Relaxed structures: HfMoN2

Films of HfMoN2 with (010) faces were cut to different thicknesses. Each has the bulk's composition, and bare surfaces. Indices refer to the conventional cell of the ordered crystal (Pnma). The in-plane lattice was held at the bulk's, and all atoms relaxed.

The (010) surface of HfMoN2 (Pnma), 4.5 Å film, relaxed in r2SCAN:
24
Lattice="10.4553 0 0 0 5.4807 0 0 0 16.0094" pbc="T T F"
N 0.01 1.292 6.513
Hf 3.937 2.524 6.497
N 5.218 4.032 6.513
Hf 1.29 5.264 6.497
N 7.72 1.743 6.6
N 7.963 4.483 6.6
Mo 6.411 0.251 6.738
Mo 9.271 2.991 6.738
Hf 8.979 0.382 8.005
N 2.383 0.69 8.005
N 5.039 1.605 8.005
Mo 1.062 2.387 8.005
Hf 6.704 3.122 8.005
N 2.844 3.431 8.005
N 0.189 4.345 8.005
Mo 4.166 5.128 8.005
Mo 6.411 0.251 9.271
Mo 9.271 2.991 9.271
N 7.72 1.743 9.41
N 7.963 4.483 9.41
N 0.01 1.292 9.497
Hf 3.937 2.524 9.512
N 5.218 4.032 9.497
Hf 1.29 5.264 9.512

The (010) surface of HfMoN2 (Pnma), 4.5 Å film, relaxed in PBEsol:
24
Lattice="10.4281 0 0 0 5.4259 0 0 0 16.0094" pbc="T T F"
N 0.017 1.304 6.499
Hf 3.929 2.483 6.505
N 5.197 4.017 6.499
Hf 1.285 5.196 6.505
N 7.712 1.726 6.596
N 7.93 4.439 6.596
Mo 6.401 0.26 6.743
Mo 9.241 2.973 6.743
Hf 8.971 0.371 8.005
N 2.392 0.69 8.005
N 5.039 1.566 8.005
Mo 1.092 2.341 8.005
Hf 6.672 3.084 8.005
N 2.822 3.403 8.005
N 0.175 4.279 8.005
Mo 4.122 5.054 8.005
Mo 6.401 0.26 9.266
Mo 9.241 2.973 9.266
N 7.712 1.726 9.413
N 7.93 4.439 9.413
N 0.017 1.304 9.51
Hf 3.929 2.483 9.505
N 5.197 4.017 9.51
Hf 1.285 5.196 9.505

The (010) surface of HfMoN2 (Pnma), 6.0 Å film, relaxed in r2SCAN:
32
Lattice="10.4553 0 0 0 5.4807 0 0 0 17.5141" pbc="T T F"
N 0.021 1.21 6.494
N 5.206 3.951 6.494
N 7.74 1.734 6.571
Hf 3.917 2.423 6.583
N 7.943 4.474 6.571
Hf 1.311 5.164 6.583
Mo 6.329 0.207 6.665
Mo 9.354 2.948 6.665
Hf 8.94 0.378 7.797
Hf 6.743 3.119 7.797
N 2.432 0.727 7.917
N 2.796 3.467 7.917
N 5.181 1.516 8.001
Mo 1.032 2.353 7.991
N 0.047 4.256 8.001
Mo 4.196 5.094 7.991
Mo 6.259 0.387 9.523
N 10.408 1.225 9.513
Mo 9.424 3.127 9.523
N 5.274 3.965 9.513
N 7.66 2.013 9.597
N 8.023 4.754 9.597
Hf 3.712 2.362 9.717
Hf 1.515 5.102 9.717
Mo 1.102 2.533 10.849
Mo 4.126 5.273 10.849
Hf 9.144 0.317 10.931
N 2.513 1.007 10.943
Hf 6.539 3.057 10.931
N 2.715 3.747 10.943
N 5.249 1.53 11.02
N 10.434 4.27 11.02

The (010) surface of HfMoN2 (Pnma), 6.0 Å film, relaxed in PBEsol:
32
Lattice="10.4281 0 0 0 5.4259 0 0 0 17.5141" pbc="T T F"
N 0.022 1.223 6.491
N 5.192 3.935 6.491
N 7.725 1.709 6.577
Hf 3.905 2.396 6.587
N 7.917 4.422 6.577
Hf 1.309 5.109 6.587
Mo 6.331 0.215 6.688
Mo 9.311 2.928 6.688
Hf 8.936 0.37 7.816
Hf 6.706 3.083 7.816
N 2.438 0.734 7.909
N 2.776 3.447 7.909
N 5.167 1.493 8.008
Mo 1.055 2.321 7.99
N 0.047 4.206 8.008
Mo 4.16 5.034 7.99
Mo 6.269 0.392 9.524
N 10.381 1.22 9.506
Mo 9.374 3.105 9.524
N 5.261 3.933 9.506
N 7.652 1.979 9.605
N 7.99 4.692 9.605
Hf 3.722 2.342 9.698
Hf 1.492 5.055 9.698
Mo 1.117 2.498 10.826
Mo 4.097 5.211 10.826
Hf 9.119 0.317 10.927
N 2.511 1.004 10.937
Hf 6.523 3.03 10.927
N 2.703 3.717 10.937
N 5.236 1.49 11.023
N 10.406 4.203 11.023

The (010) surface of HfMoN2 (Pnma), 7.5 Å film, relaxed in r2SCAN:
40
Lattice="10.4553 0 0 0 5.4807 0 0 0 19.0188" pbc="T T F"
N 10.434 1.256 6.488
Hf 3.95 2.51 6.522
N 5.249 3.997 6.488
Hf 1.278 5.251 6.522
N 7.726 1.81 6.598
N 7.957 4.551 6.598
Mo 6.353 0.278 6.667
Mo 9.33 3.018 6.667
Hf 8.902 0.463 7.906
N 2.447 0.752 7.932
Hf 6.781 3.204 7.906
N 2.78 3.492 7.932
N 5.17 1.547 7.982
Mo 1 2.376 7.988
N 0.058 4.287 7.982
Mo 4.227 5.117 7.988
Mo 6.221 0.381 9.509
N 0.055 1.209 9.509
N 7.751 1.877 9.509
Hf 3.647 2.191 9.509
Mo 9.462 3.121 9.509
N 5.173 3.949 9.509
N 7.932 4.617 9.509
Hf 1.581 4.931 9.509
N 5.17 1.547 11.037
Mo 1 2.376 11.031
N 0.058 4.287 11.037
Mo 4.227 5.117 11.031
Hf 8.902 0.463 11.113
N 2.447 0.752 11.086
Hf 6.781 3.204 11.113
N 2.78 3.492 11.086
Mo 6.353 0.278 12.352
N 7.726 1.81 12.42
Mo 9.33 3.018 12.352
N 7.957 4.551 12.42
N 10.434 1.256 12.531
Hf 3.95 2.51 12.497
N 5.249 3.997 12.531
Hf 1.278 5.251 12.497

The (010) surface of HfMoN2 (Pnma), 7.5 Å film, relaxed in PBEsol:
40
Lattice="10.4281 0 0 0 5.4259 0 0 0 19.0188" pbc="T T F"
N 10.414 1.266 6.484
Hf 3.927 2.478 6.548
N 5.228 3.979 6.484
Hf 1.287 5.191 6.548
N 7.713 1.782 6.6
N 7.93 4.495 6.6
Mo 6.348 0.281 6.681
Mo 9.294 2.994 6.681
Hf 8.893 0.45 7.919
N 2.467 0.77 7.94
Hf 6.749 3.163 7.919
N 2.747 3.483 7.94
N 5.171 1.519 7.988
Mo 1.015 2.342 7.996
N 0.043 4.232 7.988
Mo 4.199 5.055 7.996
Mo 6.223 0.381 9.509
N 0.057 1.198 9.509
N 7.747 1.837 9.509
Hf 3.656 2.176 9.509
Mo 9.419 3.094 9.509
N 5.157 3.911 9.509
N 7.895 4.549 9.509
Hf 1.558 4.889 9.509
N 5.171 1.519 11.03
Mo 1.015 2.342 11.023
N 0.043 4.232 11.03
Mo 4.199 5.055 11.023
Hf 8.893 0.45 11.099
N 2.467 0.77 11.079
Hf 6.749 3.163 11.099
N 2.747 3.483 11.079
Mo 6.348 0.281 12.338
Mo 9.294 2.994 12.338
N 7.713 1.782 12.419
N 7.93 4.495 12.419
N 10.414 1.266 12.535
Hf 3.927 2.478 12.471
N 5.228 3.979 12.535
Hf 1.287 5.191 12.471
